Relaxed structures: In4AlP2As3

Films of In4AlP2As3 with (010) faces were cut to different thicknesses. Each has the bulk's composition, and bare surfaces. Indices refer to the conventional cell of the ordered crystal (Cm). The in-plane lattice was held at the bulk's, and all atoms relaxed.

In4AlP2As3 (Cm), relaxed in HSE06:
{"group": "Cm", "cell": {"a": 21.794, "b": 4.199, "c": 5.932, "beta": 105.74}, "sites": [["Al", "2a", 0.3968, 0.5, 0.6554], ["As", "2a", 0.1025, 0.5, 0.5949], ["As", "2a", 0.3971, 0, 0.4275], ["As", "2a", 0.4938, 0.5, 0.986], ["In", "2a", 0.1004, 0, 0.8553], ["In", "2a", 0.2055, 0.5, 0.4442], ["In", "2a", 0.301, 0, 0.0424], ["In", "2a", 0.4965, 0, 0.2536], ["P", "2a", 0.2018, 0, 0.1943], ["P", "2a", 0.3047, 0.5, 0.7963]]}

In4AlP2As3 (Cm), relaxed in PBEsol:
{"group": "Cm", "cell": {"a": 21.721, "b": 4.187, "c": 5.908, "beta": 105.73}, "sites": [["Al", "2a", 0.3967, 0.5, 0.6548], ["As", "2a", 0.1026, 0.5, 0.5949], ["As", "2a", 0.397, 0, 0.4273], ["As", "2a", 0.4938, 0.5, 0.9859], ["In", "2a", 0.1004, 0, 0.8557], ["In", "2a", 0.2057, 0.5, 0.4443], ["In", "2a", 0.3008, 0, 0.042], ["In", "2a", 0.4965, 0, 0.2538], ["P", "2a", 0.2019, 0, 0.1946], ["P", "2a", 0.3046, 0.5, 0.7968]]}

In4AlP2As3 (Cm), relaxed in r2SCAN:
{"group": "Cm", "cell": {"a": 21.802, "b": 4.199, "c": 5.933, "beta": 105.74}, "sites": [["Al", "2a", 0.1032, 0, 0.3449], ["As", "2a", 0.0064, 0, 0.0146], ["As", "2a", 0.1028, 0.5, 0.5719], ["As", "2a", 0.3976, 0, 0.4053], ["In", "2a", 0.0036, 0.5, 0.7465], ["In", "2a", 0.199, 0.5, 0.9573], ["In", "2a", 0.2945, 0, 0.5554], ["In", "2a", 0.3998, 0.5, 0.1447], ["P", "2a", 0.1951, 0, 0.2037], ["P", "2a", 0.2982, 0.5, 0.8058]]}

The (010) surface of In4AlP2As3 (Cm), 4.2 Å film, relaxed in HSE06:
20
Lattice="20.9819 0.0009 0 -0.0063 5.9321 0 0 0 15.0938" pbc="T T F"
As 18.857 3.019 6.081
As 2.181 3.225 6.07
P 14.623 3.233 6.281
As 10.343 3.231 6.368
P 6.44 3.241 6.503
In 16.786 4.22 7.11
In 20.954 4.209 7.083
In 12.562 4.247 7.326
In 4.263 4.267 7.259
Al 8.36 4.205 7.403
Al 18.854 1.24 7.691
In 2.074 1.28 7.768
In 14.757 1.302 7.835
In 10.467 1.243 8.012
In 6.299 1.254 7.984
P 16.934 0.276 8.592
As 20.837 0.265 8.726
P 4.135 0.266 8.813
As 8.37 0.053 9.013
As 12.675 0.259 9.025

The (010) surface of In4AlP2As3 (Cm), 4.2 Å film, relaxed in PBEsol:
20
Lattice="20.9048 0.0016 0 -0.0061 5.9071 0 0 0 15.0938" pbc="T T F"
As 18.786 3.017 6.057
As 2.176 3.217 6.051
P 14.565 3.223 6.27
As 10.307 3.22 6.363
P 6.418 3.229 6.489
In 16.724 4.199 7.122
In 20.879 4.187 7.088
In 4.246 4.245 7.271
In 12.516 4.224 7.35
Al 8.331 4.185 7.426
Al 18.786 1.232 7.668
In 2.066 1.27 7.744
In 14.702 1.292 7.824
In 6.274 1.244 7.972
In 10.429 1.233 8.006
P 16.874 0.276 8.605
As 20.762 0.267 8.731
P 4.115 0.269 8.824
As 8.337 0.062 9.037
As 12.631 0.264 9.043

The (010) surface of In4AlP2As3 (Cm), 4.2 Å film, relaxed in r2SCAN:
20
Lattice="20.9839 0.0016 0 -0.0061 5.9339 0 0 0 15.0938" pbc="T T F"
As 18.86 3.017 6.09
As 2.183 3.229 6.066
P 14.622 3.237 6.275
As 10.345 3.234 6.371
P 6.441 3.244 6.502
In 16.788 4.22 7.114
In 20.958 4.21 7.084
In 12.562 4.249 7.332
In 4.262 4.268 7.265
Al 8.362 4.205 7.399
Al 18.857 1.239 7.695
In 2.073 1.281 7.762
In 14.757 1.302 7.83
In 10.469 1.242 8.01
In 6.299 1.252 7.98
P 16.936 0.278 8.592
As 20.84 0.268 8.723
P 4.133 0.269 8.819
As 8.371 0.049 9.005
As 12.678 0.263 9.028

The (010) surface of In4AlP2As3 (Cm), 6.3 Å film, relaxed in HSE06:
30
Lattice="20.9819 0.0009 0 -0.0063 5.9321 0 0 0 17.185" pbc="T T F"
As 2.18 2.954 6.174
As 10.331 2.974 6.198
As 18.833 2.799 6.344
P 6.423 3.023 6.338
P 14.675 3.003 6.292
In 12.54 4.234 6.81
In 20.973 4.211 6.843
In 4.311 4.3 6.844
Al 8.351 4.172 6.926
In 16.754 4.288 6.874
As 8.371 0.035 8.593
P 4.226 0.233 8.592
As 12.603 0.243 8.593
P 16.867 0.266 8.593
As 20.887 0.264 8.592
In 2.133 1.745 8.592
In 6.32 1.734 8.593
In 10.416 1.74 8.593
Al 18.817 1.689 8.592
In 14.764 1.784 8.593
Al 8.35 4.172 10.26
In 20.973 4.211 10.342
In 4.311 4.301 10.341
In 16.754 4.288 10.311
In 12.54 4.234 10.376
As 18.833 2.799 10.841
P 6.423 3.023 10.848
P 14.676 3.003 10.893
As 2.18 2.954 11.01
As 10.331 2.974 10.988

The (010) surface of In4AlP2As3 (Cm), 6.3 Å film, relaxed in PBEsol:
30
Lattice="20.9048 0.0016 0 -0.0061 5.9071 0 0 0 17.185" pbc="T T F"
As 2.175 2.93 6.167
As 10.296 2.952 6.19
As 18.763 2.776 6.335
P 6.397 2.997 6.328
P 14.621 2.975 6.283
In 12.495 4.211 6.83
In -0.006 4.181 6.865
Al 8.321 4.151 6.943
In 4.294 4.278 6.862
In 16.691 4.261 6.894
As 8.339 0.054 8.593
P 4.208 0.246 8.592
As 12.557 0.259 8.594
P 16.807 0.274 8.592
As 20.809 0.277 8.592
Al 18.746 1.706 8.592
In 2.124 1.761 8.592
In 6.293 1.752 8.593
In 10.375 1.763 8.594
In 14.717 1.797 8.593
Al 8.32 4.151 10.244
In -0.006 4.182 10.318
In 4.294 4.278 10.323
In 16.691 4.262 10.291
In 12.496 4.21 10.357
As 18.764 2.776 10.849
P 6.397 2.997 10.858
P 14.621 2.975 10.904
As 2.174 2.93 11.017
As 10.296 2.952 10.997

The (010) surface of In4AlP2As3 (Cm), 6.3 Å film, relaxed in r2SCAN:
30
Lattice="20.9839 0.0016 0 -0.0061 5.9339 0 0 0 17.185" pbc="T T F"
As 2.18 2.954 6.17
As 10.33 2.977 6.198
As 18.836 2.798 6.345
P 6.426 3.023 6.334
P 14.676 3 6.285
In 12.54 4.235 6.808
In 20.976 4.213 6.841
In 4.311 4.3 6.841
Al 8.352 4.174 6.921
In 16.757 4.289 6.871
As 8.373 0.029 8.593
P 4.223 0.236 8.592
As 12.606 0.245 8.593
P 16.872 0.271 8.592
As 20.888 0.269 8.592
In 6.321 1.735 8.593
In 10.417 1.742 8.593
Al 18.821 1.691 8.592
In 2.131 1.753 8.592
In 14.766 1.79 8.593
Al 8.352 4.174 10.266
In 20.976 4.213 10.343
In 4.31 4.3 10.344
In 16.757 4.289 10.314
In 12.54 4.234 10.378
As 18.836 2.798 10.839
P 6.426 3.023 10.852
P 14.676 3 10.901
As 2.179 2.954 11.015
As 10.33 2.977 10.989

The (010) surface of In4AlP2As3 (Cm), 8.4 Å film, relaxed in HSE06:
40
Lattice="20.9819 0.0009 0 -0.0063 5.9321 0 0 0 19.2761" pbc="T T F"
As 2.206 2.975 6.094
As 18.825 2.785 6.241
As 10.312 2.995 6.233
P 14.661 3.006 6.251
P 6.439 3.032 6.396
In 20.973 4.122 6.889
In 16.757 4.215 6.943
In 4.309 4.245 6.992
In 12.538 4.173 6.951
Al 8.352 4.137 7.112
In 2.12 1.618 8.375
Al 18.823 1.577 8.39
In 14.77 1.677 8.43
In 10.423 1.628 8.503
In 6.319 1.654 8.541
P 16.877 0.198 8.584
As 20.874 0.188 8.557
P 4.223 0.181 8.679
As 12.617 0.174 8.686
As 8.358 5.908 8.778
As 18.852 2.943 10.499
As 2.123 3.14 10.59
P 14.711 3.148 10.598
P 6.383 3.164 10.692
As 10.379 3.153 10.72
In 16.806 4.621 10.735
In 4.276 4.643 10.847
In 20.911 4.594 10.773
Al 8.329 4.543 10.887
In 12.608 4.585 10.901
Al 18.846 1.171 12.165
In 2.05 1.206 12.325
In 6.27 1.248 12.334
In 14.803 1.279 12.284
In 10.485 1.156 12.388
P 16.933 0.067 12.881
P 4.173 0.04 13.026
As 20.806 0.03 13.043
As 8.331 5.75 13.035
As 12.701 0.009 13.182

The (010) surface of In4AlP2As3 (Cm), 8.4 Å film, relaxed in PBEsol:
40
Lattice="20.9048 0.0016 0 -0.0061 5.9071 0 0 0 19.2761" pbc="T T F"
As 2.202 2.957 6.091
As 18.754 2.773 6.228
As 10.276 2.971 6.229
P 14.606 2.984 6.246
P 6.414 3.005 6.39
In -0.006 4.093 6.917
In 12.492 4.144 6.98
In 4.294 4.216 7.02
In 16.693 4.19 6.97
Al 8.322 4.109 7.136
In 2.112 1.621 8.376
Al 18.752 1.587 8.383
In 14.718 1.68 8.434
In 10.385 1.633 8.508
In 6.293 1.657 8.546
P 16.816 0.206 8.593
As 20.796 0.198 8.563
P 4.205 0.188 8.688
As 12.572 0.182 8.696
As 8.327 5.892 8.789
As 18.782 2.94 10.487
As 2.117 3.134 10.58
P 14.655 3.142 10.588
P 6.36 3.159 10.684
As 10.34 3.15 10.714
In 16.743 4.611 10.73
In 4.263 4.633 10.843
In 20.834 4.587 10.769
Al 8.297 4.54 10.893
In 12.561 4.575 10.901
Al 18.778 1.156 12.141
In 2.042 1.189 12.296
In 6.243 1.235 12.307
In 14.75 1.264 12.257
In 10.45 1.14 12.36
P 16.869 0.052 12.887
P 4.157 0.03 13.031
As 20.731 0.018 13.047
As 8.299 5.726 13.048
As 12.657 0.004 13.185

The (010) surface of In4AlP2As3 (Cm), 8.4 Å film, relaxed in r2SCAN:
40
Lattice="20.9839 0.0016 0 -0.0061 5.9339 0 0 0 19.2761" pbc="T T F"
As 2.207 2.973 6.091
As 18.828 2.782 6.247
As 10.312 2.996 6.233
P 14.661 3.004 6.242
P 6.441 3.032 6.392
In 20.977 4.124 6.886
In 16.759 4.215 6.938
In 4.308 4.244 6.991
In 12.538 4.173 6.95
Al 8.353 4.14 7.101
In 2.118 1.624 8.376
Al 18.827 1.58 8.395
In 14.772 1.681 8.428
In 10.423 1.631 8.505
In 6.321 1.655 8.542
P 16.882 0.201 8.582
As 20.874 0.191 8.554
P 4.221 0.184 8.678
As 12.619 0.178 8.684
As 8.36 5.906 8.77
As 18.855 2.939 10.507
As 2.124 3.144 10.593
P 14.71 3.151 10.598
P 6.387 3.167 10.695
As 10.379 3.157 10.723
In 16.809 4.623 10.735
In 4.277 4.647 10.848
In 20.912 4.599 10.771
Al 8.332 4.546 10.882
In 12.606 4.591 10.9
Al 18.848 1.174 12.176
In 2.049 1.205 12.326
In 6.27 1.248 12.338
In 14.803 1.278 12.286
In 10.488 1.156 12.391
P 16.936 0.066 12.884
P 4.172 0.036 13.034
As 20.807 0.03 13.043
As 8.333 5.748 13.029
As 12.702 0.007 13.186
